Relaxed structures: Ni2GeSi

Biaxial strain was applied to Ni2GeSi in the (001) plane. Positive strain is tensile. Indices refer to the conventional cell of the ordered crystal (Pmn21). The atoms and the rest of the lattice relaxed, so that the only stress is the imposed one.

Ni2GeSi (Pmn21), -2% biaxial strain in the (001) plane, relaxed in PBEsol (VASP):
{"group": "Pmn2_1", "cell": {"a": 3.304, "b": 5.146, "c": 5.761}, "sites": [["Ge", "2a", 0, 0.9348, 0.4188], ["Ni", "2a", 0, 0.2681, 0.6888], ["Ni", "2a", 0, 0.7471, 0.81], ["Si", "2a", 0, 0.4347, 0.0825]]}

Ni2GeSi (Pmn21), -1% biaxial strain in the (001) plane, relaxed in PBEsol (VASP):
{"group": "Pmn2_1", "cell": {"a": 3.338, "b": 5.198, "c": 5.697}, "sites": [["Ge", "2a", 0, 0.935, 0.4166], ["Ni", "2a", 0, 0.269, 0.688], ["Ni", "2a", 0, 0.7469, 0.8109], ["Si", "2a", 0, 0.4344, 0.0845]]}

Ni2GeSi (Pmn21), +2% biaxial strain in the (001) plane, other dimensions held, relaxed in PBEsol (VASP):
{"group": "Pmn2_1", "cell": {"a": 3.439, "b": 5.356, "c": 5.634}, "sites": [["Ge", "2a", 0, 0.9371, 0.4127], ["Ni", "2a", 0, 0.2697, 0.6879], ["Ni", "2a", 0, 0.7442, 0.8111], ["Si", "2a", 0, 0.4354, 0.0883]]}
